Relaxed structures: Zn3Se2Te

One point defect at a time was put into Zn3Se2Te: Te interstitial; H interstitial; O interstitial. The perfect cell has 48 atoms. Its lattice was held, and the atoms relaxed.

Zn3Se2Te (P3m1), relaxed in r2SCAN+D3(BJ):
{"group": "P3m1", "cell": {"a": 4.084, "c": 20.131}, "sites": [["Se", "1a", 0, 0, 0.0313], ["Se", "1a", 0, 0, 0.7116], ["Se", "1b", "1/3", "2/3", 0.5517], ["Se", "1b", "1/3", "2/3", 0.8715], ["Te", "1a", 0, 0, 0.3829], ["Te", "1b", "1/3", "2/3", 0.2029], ["Zn", "1a", 0, 0, 0.1523], ["Zn", "1a", 0, 0, 0.5135], ["Zn", "1a", 0, 0, 0.8333], ["Zn", "1b", "1/3", "2/3", 0.3324], ["Zn", "1b", "1/3", "2/3", 0.6734], ["Zn", "1b", "1/3", "2/3", 0.9932]]}

A neutral Te interstitial in Zn3Se2Te (P3m1), 48-atom cell, relaxed in r2SCAN:
49
Lattice="4.1091 -7.1173 0 -8.2183 0 0 0 0 -20.2378" pbc="T T T"
Zn -1.974 -5.978 -20.09
Zn 2.103 -5.977 -20.082
Zn -4.045 -2.391 -20.082
Zn 0.038 -2.394 -20.053
Se -2.054 -5.931 -17.66
Se 2.05 -5.936 -17.649
Se -4.107 -2.366 -17.649
Se -0.027 -2.357 -17.65
Zn 2.024 -3.541 -16.993
Zn -4.105 -7.116 -16.932
Zn -0.016 -7.108 -16.906
Zn -2.053 -3.562 -16.932
Se 1.926 -3.484 -14.578
Se -0.069 -7.077 -14.475
Se 4.066 -7.109 -14.505
Se -2.084 -3.525 -14.505
Zn 2.042 -5.839 -13.908
Zn -4.195 -2.407 -13.908
Zn -2.154 -5.873 -13.754
Zn -0.083 -2.325 -13.652
Se 1.97 -5.772 -11.516
Se -4.29 -2.378 -11.516
Se -2.347 -5.762 -11.307
Se -0.13 -2.297 -11.176
Zn -0.316 -6.935 -11.008
Zn 1.977 -3.514 -10.549
Zn 3.855 -7.026 -10.434
Zn -2.261 -3.384 -10.434
Te -3.123 -0.569 -9.037
Te -6.068 -3.614 -7.81
Te -1.95 -3.684 -7.722
Te -8.057 -0.027 -7.722
Zn 0.1 -2.43 -6.75
Te -3.958 -0.087 -6.581
Zn -2.061 -5.927 -6.533
Zn 2.393 -5.841 -6.486
Zn -4.018 -2.71 -6.486
Te 0.108 -2.435 -4.094
Te -1.928 -6.004 -3.912
Te 2.276 -5.934 -3.862
Te -3.996 -2.563 -3.862
Zn -3.922 -0.108 -3.063
Zn -6.128 -3.579 -2.895
Zn -1.871 -3.634 -2.945
Zn -8.061 -0.121 -2.945
Se -4.036 -0.042 -0.617
Se -6.129 -3.579 -0.498
Se -1.981 -3.596 -0.541
Se -8.149 -0.044 -0.541

A neutral Te interstitial in Zn3Se2Te (P3m1), 48-atom cell, relaxed in PBEsol:
49
Lattice="4.0813 -7.0691 0 -8.1627 0 0 0 0 -20.1084" pbc="T T T"
Zn -1.949 -5.944 -19.972
Zn 2.091 -5.942 -19.959
Zn -4.012 -2.374 -19.959
Zn 0.038 -2.378 -19.926
Se -2.043 -5.89 -17.551
Se 2.032 -5.895 -17.536
Se -4.082 -2.346 -17.536
Se -0.035 -2.336 -17.533
Zn 2.005 -3.514 -16.891
Zn -4.08 -7.062 -16.821
Zn -0.021 -7.057 -16.794
Zn -2.046 -3.539 -16.821
Se 1.896 -3.451 -14.485
Se 4.029 -7.051 -14.404
Se -0.08 -7.023 -14.373
Se -2.082 -3.499 -14.404
Zn 2.014 -5.792 -13.822
Zn -4.18 -2.383 -13.822
Zn -2.147 -5.83 -13.64
Zn -0.098 -2.3 -13.56
Se 1.917 -5.722 -11.435
Se -4.289 -2.334 -11.435
Se -2.362 -5.706 -11.208
Se -0.152 -2.268 -11.098
Zn -0.334 -6.876 -10.906
Zn 1.937 -3.475 -10.479
Zn 3.788 -6.969 -10.351
Zn -2.274 -3.33 -10.351
Te -3.047 -0.597 -8.983
Te -6.036 -3.584 -7.777
Te -1.927 -3.671 -7.681
Te -7.988 -0.03 -7.681
Zn 0.095 -2.411 -6.703
Zn -2.013 -5.907 -6.504
Zn 2.402 -5.79 -6.459
Zn -3.988 -2.719 -6.459
Te -3.893 -0.109 -6.512
Te 0.114 -2.422 -4.075
Te -1.88 -5.983 -3.902
Te 2.292 -5.888 -3.851
Te -3.958 -2.575 -3.851
Zn -3.855 -0.131 -3.074
Zn -6.085 -3.556 -2.868
Zn -1.841 -3.628 -2.93
Zn -7.982 -0.126 -2.93
Se -4 -0.047 -0.636
Se -6.084 -3.556 -0.486
Se -1.964 -3.577 -0.539
Se -8.088 -0.045 -0.539

A neutral Te interstitial in Zn3Se2Te (P3m1), 48-atom cell, relaxed in r2SCAN+D3(BJ):
49
Lattice="4.0841 -7.0739 0 -8.1682 0 0 0 0 -20.1308" pbc="T T T"
Zn -1.958 -5.943 -19.987
Zn 2.091 -5.942 -19.978
Zn -4.019 -2.377 -19.978
Zn 0.036 -2.379 -19.946
Se -2.043 -5.894 -17.567
Se 2.037 -5.9 -17.555
Se -4.082 -2.35 -17.555
Se -0.031 -2.34 -17.554
Zn 2.01 -3.518 -16.908
Zn -4.08 -7.071 -16.84
Zn -0.018 -7.064 -16.818
Zn -2.042 -3.542 -16.84
Se 1.906 -3.458 -14.504
Se 4.038 -7.064 -14.424
Se -0.074 -7.031 -14.398
Se -2.073 -3.501 -14.424
Zn 2.025 -5.801 -13.844
Zn -4.174 -2.389 -13.844
Zn -2.145 -5.835 -13.672
Zn -0.085 -2.308 -13.572
Se 1.941 -5.728 -11.46
Se -4.279 -2.353 -11.46
Se -2.35 -5.717 -11.237
Se -0.139 -2.278 -11.111
Zn -0.324 -6.886 -10.955
Zn 1.953 -3.485 -10.487
Zn 3.811 -6.976 -10.373
Zn -2.263 -3.349 -10.373
Te -3.098 -0.569 -8.995
Te -6.023 -3.596 -7.778
Te -1.925 -3.675 -7.69
Te -7.99 -0.032 -7.69
Zn 0.105 -2.419 -6.72
Zn -2.029 -5.902 -6.495
Zn 2.401 -5.807 -6.451
Zn -3.981 -2.712 -6.451
Te -3.911 -0.1 -6.536
Te 0.106 -2.419 -4.083
Te -1.908 -5.972 -3.89
Te 2.271 -5.893 -3.841
Te -3.971 -2.557 -3.841
Zn -3.886 -0.114 -3.052
Zn -6.099 -3.553 -2.873
Zn -1.853 -3.615 -2.927
Zn -8.006 -0.125 -2.927
Se -4.01 -0.043 -0.617
Se -6.092 -3.556 -0.49
Se -1.969 -3.575 -0.536
Se -8.098 -0.044 -0.536

A neutral H interstitial in Zn3Se2Te (P3m1), 48-atom cell, relaxed in r2SCAN:
49
Lattice="4.1091 -7.1173 0 -8.2183 0 0 0 0 -20.2378" pbc="T T T"
Zn -2.03 -5.965 -20.09
Zn 2.079 -5.978 -20.091
Zn -4.096 -2.413 -20.096
Zn 0.014 -2.4 -20.091
Se -2.031 -5.966 -17.634
Se 2.078 -5.975 -17.633
Se -4.093 -2.411 -17.636
Se 0.016 -2.403 -17.633
Zn -2.036 -3.595 -16.869
Zn 2.067 -3.6 -16.878
Zn -8.192 -0.034 -16.861
Zn -4.089 -0.038 -16.868
Se -2.036 -3.594 -14.403
Se 2.06 -3.604 -14.413
Se -8.186 -0.03 -14.395
Se -4.088 -0.039 -14.403
Zn -4.105 -2.419 -13.673
Zn -2.021 -5.96 -13.628
Zn 2.078 -5.975 -13.647
Zn 0.016 -2.403 -13.646
Se 2.082 -5.982 -11.171
Se -4.125 -2.431 -11.204
Se 0.011 -2.397 -11.171
Se -2.003 -5.95 -11.145
Zn -2.058 -3.564 -10.44
Zn 2.051 -3.609 -10.43
Zn -4.072 -0.075 -10.441
Zn -8.174 -0.023 -10.425
Te -3.952 -7.077 -7.76
Te 1.907 -3.692 -7.762
Te -2.173 -3.35 -7.771
Te -3.948 -0.276 -7.773
H -0.785 -5.267 -7.713
Zn 2.129 -6.055 -6.721
Zn -1.927 -5.887 -6.734
Zn -0.028 -2.321 -6.717
Zn -4.347 -2.556 -6.593
Te 2.087 -5.978 -4.103
Te -2.003 -5.949 -4.131
Te 0.018 -2.393 -4.1
Te -4.119 -2.426 -4.03
Zn -2.02 -3.592 -3.067
Zn -8.173 -0.021 -3.08
Zn -4.079 -0.025 -3.068
Zn 2.038 -3.618 -3.043
Se -2.036 -3.594 -0.63
Se 2.06 -3.604 -0.611
Se -8.187 -0.03 -0.64
Se -4.089 -0.038 -0.631

A neutral H interstitial in Zn3Se2Te (P3m1), 48-atom cell, relaxed in PBEsol:
49
Lattice="4.0813 -7.0691 0 -8.1627 0 0 0 0 -20.1084" pbc="T T T"
Zn -2.015 -5.924 -19.962
Zn 2.064 -5.94 -19.965
Zn -4.069 -2.398 -19.971
Zn 0.011 -2.383 -19.965
Se -2.018 -5.926 -17.519
Se 2.063 -5.936 -17.519
Se -4.067 -2.396 -17.522
Se 0.014 -2.387 -17.519
Zn -2.024 -3.57 -16.761
Zn 2.052 -3.576 -16.771
Zn -8.138 -0.033 -16.752
Zn -4.062 -0.039 -16.761
Se -2.024 -3.57 -14.309
Se 2.043 -3.581 -14.319
Se -8.13 -0.029 -14.299
Se -4.062 -0.04 -14.309
Zn 2.063 -5.936 -13.558
Zn -4.08 -2.404 -13.584
Zn 0.014 -2.387 -13.558
Zn -2.007 -5.919 -13.537
Se -1.991 -5.91 -11.068
Se 2.065 -5.943 -11.096
Se -4.099 -2.414 -11.128
Se 0.008 -2.381 -11.096
Zn 2.035 -3.586 -10.363
Zn -2.046 -3.54 -10.365
Zn -4.047 -0.074 -10.365
Zn -8.121 -0.024 -10.356
Te -3.904 -7.015 -7.715
H -0.731 -5.186 -7.676
Te 1.859 -3.688 -7.72
Te -2.171 -3.312 -7.719
Te -3.912 -0.296 -7.719
Zn 2.125 -6.029 -6.673
Zn -1.87 -5.84 -6.707
Zn -0.036 -2.288 -6.673
Zn -4.355 -2.563 -6.547
Te -1.989 -5.908 -4.119
Te 2.075 -5.937 -4.077
Te 0.019 -2.376 -4.077
Te -4.091 -2.41 -4.004
Zn -2.004 -3.573 -3.051
Zn -8.114 -0.02 -3.063
Zn -4.055 -0.021 -3.051
Zn 2.025 -3.593 -3.021
Se -2.023 -3.57 -0.627
Se 2.044 -3.581 -0.604
Se -8.13 -0.029 -0.636
Se -4.062 -0.039 -0.627

A neutral H interstitial in Zn3Se2Te (P3m1), 48-atom cell, relaxed in r2SCAN+D3(BJ):
49
Lattice="4.0841 -7.0739 0 -8.1682 0 0 0 0 -20.1308" pbc="T T T"
Zn -2.016 -5.928 -19.983
Zn 2.067 -5.943 -19.985
Zn -4.072 -2.399 -19.99
Zn 0.013 -2.384 -19.985
Se -2.019 -5.93 -17.539
Se 2.065 -5.94 -17.539
Se -4.069 -2.397 -17.542
Se 0.015 -2.388 -17.539
Zn -2.024 -3.573 -16.779
Zn 2.054 -3.578 -16.789
Zn -8.142 -0.033 -16.769
Zn -4.064 -0.039 -16.779
Se -2.025 -3.572 -14.326
Se 2.045 -3.583 -14.336
Se -8.135 -0.029 -14.316
Se -4.064 -0.039 -14.325
Zn -2.008 -5.923 -13.552
Zn 2.065 -5.939 -13.573
Zn -4.082 -2.405 -13.601
Zn 0.015 -2.388 -13.573
Se -1.991 -5.913 -11.082
Se 2.067 -5.947 -11.11
Se -4.102 -2.417 -11.145
Se 0.009 -2.382 -11.11
Zn 2.036 -3.588 -10.375
Zn -2.048 -3.542 -10.381
Zn -4.05 -0.075 -10.381
Zn -8.125 -0.023 -10.369
Te -3.918 -7.027 -7.723
H -0.771 -5.214 -7.699
Te 1.879 -3.678 -7.727
Te -2.168 -3.324 -7.731
Te -3.921 -0.287 -7.731
Zn 2.119 -6.025 -6.683
Zn -1.89 -5.852 -6.709
Zn -0.034 -2.299 -6.682
Zn -4.339 -2.553 -6.552
Te -1.988 -5.91 -4.12
Te 2.077 -5.941 -4.083
Te 0.021 -2.378 -4.081
Te -4.091 -2.41 -4.007
Zn -8.118 -0.019 -3.065
Zn -2.003 -3.571 -3.049
Zn 2.027 -3.595 -3.022
Zn -4.055 -0.021 -3.05
Se -2.023 -3.572 -0.625
Se 2.047 -3.583 -0.604
Se -8.136 -0.029 -0.637
Se -4.064 -0.038 -0.626

A neutral O interstitial in Zn3Se2Te (P3m1), 48-atom cell, relaxed in r2SCAN:
49
Lattice="4.1091 -7.1173 0 -8.2183 0 0 0 0 -20.2378" pbc="T T T"
Zn -2.11 -5.972 -20.093
Zn 2.013 -5.975 -20.105
Zn -4.138 -2.398 -20.082
Zn -0.052 -2.4 -20.105
Se 2.022 -5.964 -17.655
Se -0.038 -2.398 -17.655
Se -2.09 -5.961 -17.65
Se -4.126 -2.391 -17.645
Zn -2.086 -3.592 -16.888
Zn 2.033 -3.58 -16.925
Zn -4.146 -0.024 -16.888
Zn -0.03 -0.026 -16.88
Se -6.153 -3.561 -14.484
Se -2.079 -3.589 -14.441
Se -4.14 -0.02 -14.441
Se -0.02 -0.02 -14.434
Zn 2.017 -5.922 -13.732
Zn -4.113 -2.384 -13.659
Zn -0.003 -2.423 -13.732
Zn -2.073 -5.95 -13.65
Se 2.043 -5.895 -11.306
Se 0.033 -2.414 -11.306
Se -2.023 -5.922 -11.183
Se -4.089 -2.369 -11.192
Zn -4.09 -7.115 -10.654
Zn 0.068 -7.102 -10.46
Zn 2.052 -3.569 -10.496
Zn -2 -3.521 -10.46
O -0.617 -0.365 -8.939
Te 0.101 -7.116 -7.792
Te -6.134 -3.551 -7.802
Te -1.995 -3.485 -7.792
Te -0.015 -0.018 -7.167
Zn -1.906 -5.854 -6.83
Zn -4.091 -2.371 -6.754
Zn 1.97 -5.815 -6.559
Zn 0.065 -2.517 -6.559
Te -2.131 -5.984 -4.156
Te -4.153 -2.407 -4.117
Te 1.944 -5.937 -3.968
Te -0.053 -2.479 -3.968
Zn -2.152 -3.647 -3.052
Zn -4.227 -0.053 -3.052
Zn -0.074 -0.052 -3.098
Zn 2.051 -3.569 -2.986
Se -2.108 -3.604 -0.62
Se 2.026 -3.584 -0.568
Se -4.168 -0.037 -0.62
Se -0.044 -0.034 -0.648

A neutral O interstitial in Zn3Se2Te (P3m1), 48-atom cell, relaxed in PBEsol:
49
Lattice="4.0813 -7.0691 0 -8.1627 0 0 0 0 -20.1084" pbc="T T T"
Zn -2.104 -5.937 -19.966
Zn 1.992 -5.941 -19.983
Zn -4.112 -2.383 -19.955
Zn -0.06 -2.386 -19.983
Se -2.08 -5.923 -17.536
Se 2.004 -5.927 -17.543
Se -4.099 -2.375 -17.531
Se -0.042 -2.383 -17.543
Zn -2.074 -3.57 -16.779
Zn 2.017 -3.557 -16.824
Zn -4.121 -0.024 -16.779
Zn -0.034 -0.028 -16.772
Se -6.109 -3.536 -14.394
Se -2.065 -3.567 -14.344
Se -4.113 -0.018 -14.344
Se -0.02 -0.02 -14.338
Zn -2.061 -5.912 -13.554
Zn 2.004 -5.881 -13.647
Zn -4.084 -2.367 -13.57
Zn -0.002 -2.407 -13.647
Se 2.039 -5.853 -11.232
Se 0.039 -2.389 -11.232
Se -2.005 -5.879 -11.099
Se -4.055 -2.35 -11.116
Zn -4.059 -7.065 -10.561
Zn 0.075 -7.05 -10.392
Zn -1.979 -3.493 -10.392
Zn 2.044 -3.542 -10.432
O -0.65 -0.384 -8.864
Te -6.076 -3.517 -7.761
Te 0.142 -7.063 -7.747
Te -1.957 -3.428 -7.747
Te -8.153 -0.003 -7.104
Zn -1.858 -5.794 -6.823
Zn -4.052 -2.348 -6.707
Zn 1.977 -5.754 -6.504
Zn 0.094 -2.493 -6.504
Te -2.144 -5.959 -4.167
Te -4.131 -2.394 -4.096
Te 1.908 -5.897 -3.936
Te -0.065 -2.481 -3.936
Zn -0.096 -0.064 -3.09
Zn -2.155 -3.649 -3.039
Zn 2.037 -3.546 -2.958
Zn -4.23 -0.055 -3.039
Se -0.051 -0.038 -0.652
Se -2.101 -3.587 -0.62
Se 2.008 -3.562 -0.555
Se -4.149 -0.04 -0.62

A neutral O interstitial in Zn3Se2Te (P3m1), 48-atom cell, relaxed in r2SCAN+D3(BJ):
49
Lattice="4.0841 -7.0739 0 -8.1682 0 0 0 0 -20.1308" pbc="T T T"
Zn -2.1 -5.937 -19.987
Zn 1.998 -5.941 -20.001
Zn -4.112 -2.383 -19.975
Zn -0.054 -2.386 -20.001
Se -2.079 -5.925 -17.556
Se 2.009 -5.929 -17.561
Se -4.099 -2.376 -17.551
Se -0.038 -2.383 -17.561
Zn -2.073 -3.571 -16.797
Zn 2.021 -3.558 -16.84
Zn -4.121 -0.023 -16.797
Zn -0.031 -0.026 -16.791
Se -2.066 -3.569 -14.362
Se -6.112 -3.538 -14.41
Se -4.116 -0.018 -14.362
Se -0.019 -0.02 -14.357
Zn 2.005 -5.885 -13.664
Zn -0.002 -2.409 -13.664
Zn -2.062 -5.915 -13.569
Zn -4.086 -2.368 -13.586
Se 2.033 -5.855 -11.249
Se 0.037 -2.399 -11.249
Se -2.011 -5.886 -11.113
Se -4.059 -2.352 -11.132
Zn -8.154 0 -10.593
Zn 0.072 -7.057 -10.404
Zn -1.984 -3.497 -10.404
Zn 2.045 -3.544 -10.442
O -0.639 -0.378 -8.888
Te 0.114 -7.07 -7.755
Te -6.09 -3.525 -7.769
Te -1.974 -3.453 -7.755
Te -0.011 -0.015 -7.129
Zn -1.886 -5.814 -6.809
Zn -4.061 -2.353 -6.717
Zn 1.963 -5.77 -6.518
Zn 0.076 -2.502 -6.518
Te -2.128 -5.953 -4.15
Te -4.129 -2.393 -4.1
Te 1.924 -5.9 -3.944
Te -0.056 -2.471 -3.944
Zn -0.081 -0.055 -3.083
Zn -2.146 -3.635 -3.036
Zn 2.041 -3.546 -2.963
Zn -4.213 -0.054 -3.036
Se -2.097 -3.584 -0.617
Se 2.014 -3.562 -0.559
Se -4.145 -0.037 -0.617
Se -0.046 -0.035 -0.645
